Relaxed structures: NbVC

One point defect at a time was put into NbVC: V vacancy; Nb vacancy; B interstitial. The perfect cell has 27 atoms. Its lattice was held, and the atoms relaxed.

NbVC (P3m1), relaxed in r2SCAN (VASP):
{"group": "P3m1", "cell": {"a": 3.018, "c": 4.754}, "sites": [["C", "1a", 0, 0, 0.9825], ["Nb", "1b", "1/3", "2/3", 0.2603], ["V", "1c", "2/3", "1/3", 0.7572]]}

A neutral V vacancy in NbVC (P3m1), 27-atom cell, relaxed in r2SCAN (VASP):
{"group": "R3m", "cell": {"a": 9.054, "c": 14.263}, "sites": [["C", "9b", 0.1007, 0.5504, 0.2264], ["C", "9b", 0.1101, 0.555, 0.896], ["C", "9b", 0.111, 0.5555, 0.5613], ["Nb", "9b", 0.2172, 0.1086, 0.8], ["Nb", "9b", 0.2182, 0.1091, 0.4734], ["Nb", "9b", 0.2219, 0.1109, 0.1353], ["V", "3a", 0, 0, 0.3022], ["V", "3a", 0, 0, 0.9709], ["V", "18c", 0.0036, 0.3348, 0.6355]]}

A neutral Nb vacancy in NbVC (P3m1), 27-atom cell, relaxed in r2SCAN (VASP):
{"group": "R3m", "cell": {"a": 9.054, "c": 14.263}, "sites": [["C", "9b", 0.2191, 0.4381, 0.4544], ["C", "9b", 0.2212, 0.4424, 0.7837], ["C", "9b", 0.2212, 0.4424, 0.1147], ["Nb", "3a", 0, 0, 0.0275], ["Nb", "3a", 0, 0, 0.3554], ["Nb", "18c", 0.0075, 0.34, 0.3579], ["V", "9b", 0.1087, 0.5543, 0.8572], ["V", "9b", 0.1089, 0.2178, 0.8574], ["V", "9b", 0.1093, 0.2186, 0.5254]]}

A neutral Nb vacancy in NbVC (P3m1), 27-atom cell, relaxed in PBEsol (VASP):
{"group": "R3m", "cell": {"a": 8.997, "c": 14.152}, "sites": [["C", "9b", 0.2197, 0.4393, 0.787], ["C", "9b", 0.221, 0.442, 0.1171], ["C", "9b", 0.2211, 0.4422, 0.4477], ["Nb", "3a", 0, 0, 0.3613], ["Nb", "3a", 0, 0, 0.6889], ["Nb", "18c", 0.0073, 0.3397, 0.6916], ["V", "9b", 0.1086, 0.2171, 0.1909], ["V", "9b", 0.1089, 0.2177, 0.8587], ["V", "9b", 0.1092, 0.5546, 0.1906]]}

A neutral B interstitial in NbVC (P3m1), 27-atom cell, relaxed in r2SCAN (VASP):
{"group": "R3m", "cell": {"a": 9.054, "c": 14.263}, "sites": [["B", "3a", 0, 0, 0.8163], ["C", "3a", 0, 0, 0.0143], ["C", "3a", 0, 0, 0.3388], ["C", "3a", 0, 0, 0.6707], ["C", "18c", 0.0002, 0.3341, 0.6727], ["Nb", "9b", 0.1105, 0.5552, 0.2459], ["Nb", "9b", 0.1106, 0.2213, 0.9169], ["Nb", "9b", 0.111, 0.2221, 0.247], ["V", "9b", 0.2186, 0.4372, 0.4107], ["V", "9b", 0.2213, 0.1106, 0.4139], ["V", "9b", 0.2215, 0.443, 0.7503]]}

A neutral B interstitial in NbVC (P3m1), 27-atom cell, relaxed in PBEsol (VASP):
{"group": "R3m", "cell": {"a": 8.997, "c": 14.152}, "sites": [["B", "3a", 0, 0, 0.8146], ["C", "3a", 0, 0, 0.0129], ["C", "3a", 0, 0, 0.3385], ["C", "3a", 0, 0, 0.674], ["C", "18c", 0.0002, 0.3343, 0.6724], ["Nb", "9b", 0.1108, 0.2215, 0.9168], ["Nb", "9b", 0.111, 0.222, 0.2469], ["Nb", "9b", 0.111, 0.2221, 0.5804], ["V", "9b", 0.2173, 0.4347, 0.4112], ["V", "9b", 0.2211, 0.1105, 0.4137], ["V", "9b", 0.2215, 0.443, 0.7497]]}
